Relaxed structures: SnGe

The amount of Sc in SnGe was varied, by putting it in place of one Sn atom (site 1 of 4) in cells of 32 and 8 atoms. In each cell the atoms and the lattice relaxed.

SnGe (P3m1), relaxed in r2SCAN (VASP):
{"group": "P3m1", "cell": {"a": 4.325, "c": 14.268}, "sites": [["Ge", "1a", 0, 0, 0.4047], ["Ge", "1a", 0, 0, 0.9027], ["Ge", "1b", "1/3", "2/3", 0.3542], ["Ge", "1c", "2/3", "1/3", 0.6531], ["Sn", "1a", 0, 0, 0.087], ["Sn", "1a", 0, 0, 0.591], ["Sn", "1b", "1/3", "2/3", 0.1673], ["Sn", "1c", "2/3", "1/3", 0.8401]]}

SnGe (P3m1), relaxed in PBEsol (GPAW):
{"group": "P3m1", "cell": {"a": 4.303, "c": 14.257}, "sites": [["Ge", "1a", 0, 0, 0.4047], ["Ge", "1a", 0, 0, 0.9026], ["Ge", "1b", "1/3", "2/3", 0.3553], ["Ge", "1c", "2/3", "1/3", 0.6529], ["Sn", "1a", 0, 0, 0.0859], ["Sn", "1a", 0, 0, 0.5904], ["Sn", "1b", "1/3", "2/3", 0.1686], ["Sn", "1c", "2/3", "1/3", 0.8395]]}

Sc substituting for Sn (site 1 of 4) in SnGe (P3m1), 6.25% Sc, relaxed in r2SCAN (VASP):
{"group": "P3m1", "cell": {"a": 8.63, "c": 14.362}, "sites": [["Ge", "1a", 0, 0, 0.4028], ["Ge", "1a", 0, 0, 0.9016], ["Ge", "1b", "1/3", "2/3", 0.6505], ["Ge", "1c", "2/3", "1/3", 0.3565], ["Ge", "3d", 0.0006, 0.5003, 0.4064], ["Ge", "3d", 0.0008, 0.5004, 0.9024], ["Ge", "3d", 0.166, 0.332, 0.3541], ["Ge", "3d", 0.3293, 0.1646, 0.6546], ["Sc", "1a", 0, 0, 0.589], ["Sn", "1a", 0, 0, 0.0849], ["Sn", "1b", "1/3", "2/3", 0.8367], ["Sn", "1c", "2/3", "1/3", 0.1702], ["Sn", "3d", 0.1676, 0.3352, 0.169], ["Sn", "3d", 0.3364, 0.1682, 0.8381], ["Sn", "3d", 0.5003, 0.0006, 0.0843], ["Sn", "3d", 0.5031, 0.0062, 0.5936]]}

Sc substituting for Sn (site 1 of 4) in SnGe (P3m1), 6.25% Sc, relaxed in PBEsol (GPAW):
{"group": "P3m1", "cell": {"a": 8.591, "c": 14.32}, "sites": [["Ge", "1a", 0, 0, 0.4015], ["Ge", "1a", 0, 0, 0.9024], ["Ge", "1b", "1/3", "2/3", 0.6496], ["Ge", "1c", "2/3", "1/3", 0.3568], ["Ge", "3d", 0.0005, 0.5002, 0.4068], ["Ge", "3d", 0.001, 0.5005, 0.9022], ["Ge", "3d", 0.1665, 0.333, 0.3544], ["Ge", "3d", 0.3264, 0.1632, 0.6548], ["Sc", "1a", 0, 0, 0.5865], ["Sn", "1a", 0, 0, 0.0859], ["Sn", "1b", "1/3", "2/3", 0.8359], ["Sn", "1c", "2/3", "1/3", 0.1704], ["Sn", "3d", 0.168, 0.336, 0.1693], ["Sn", "3d", 0.3359, 0.1679, 0.8384], ["Sn", "3d", 0.5004, 0.0008, 0.084], ["Sn", "3d", 0.5034, 0.0067, 0.5937]]}

Sc substituting for Sn (site 1 of 4) in SnGe (P3m1), 25% Sc, relaxed in r2SCAN (VASP):
8
Lattice="4.2721 0 0 -2.1361 3.6998 0 0 0 14.7212" pbc="T T T"
Sn 0 0 1.195
Sn 0 2.467 2.495
Ge 0 2.467 5.16
Ge 0 0 5.952
Sc 0 0 8.73
Ge 2.136 1.233 9.739
Sn 2.136 1.233 12.311
Ge 0 0 13.303

Sc substituting for Sn (site 1 of 4) in SnGe (P3m1), 25% Sc, relaxed in PBEsol (GPAW):
8
Lattice="4.2394 0 0 -2.1197 3.6714 0 0 0 14.7097" pbc="T T T"
Sn 0 0 1.194
Sn 0 2.448 2.504
Ge 0 2.448 5.161
Ge 0 0 5.952
Sc 0 0 8.706
Ge 2.12 1.224 9.728
Sn 2.12 1.224 12.298
Ge 0 0 13.295
